Relaxed structures: GeSb2Te4

Hydrostatic pressure was applied to GeSb2Te4. The atoms and the lattice relaxed at each pressure.

GeSb2Te4 (I-4m2), at 0.5 GPa, relaxed in PBE (GPAW):
{"group": "I-4m2", "cell": {"a": 6.081, "c": 12.032}, "sites": [["Ge", "2a", 0, 0, 0], ["Sb", "2b", 0, 0, 0.5], ["Sb", "2d", 0, 0.5, 0.75], ["Te", "4e", 0, 0, 0.2462], ["Te", "4f", 0, 0.5, 0.0042]]}

GeSb2Te4 (I-4m2), at 1 GPa, relaxed in PBE (GPAW):
{"group": "I-4m2", "cell": {"a": 6.061, "c": 11.97}, "sites": [["Ge", "2a", 0, 0, 0], ["Sb", "2b", 0, 0, 0.5], ["Sb", "2d", 0, 0.5, 0.75], ["Te", "4e", 0, 0, 0.2459], ["Te", "4f", 0, 0.5, 0.0054]]}

GeSb2Te4 (I-4m2), at 2 GPa, relaxed in PBE (GPAW):
{"group": "I-4m2", "cell": {"a": 6.023, "c": 11.864}, "sites": [["Ge", "2a", 0, 0, 0], ["Sb", "2b", 0, 0, 0.5], ["Sb", "2d", 0, 0.5, 0.75], ["Te", "4e", 0, 0, 0.2454], ["Te", "4f", 0, 0.5, 0.0075]]}
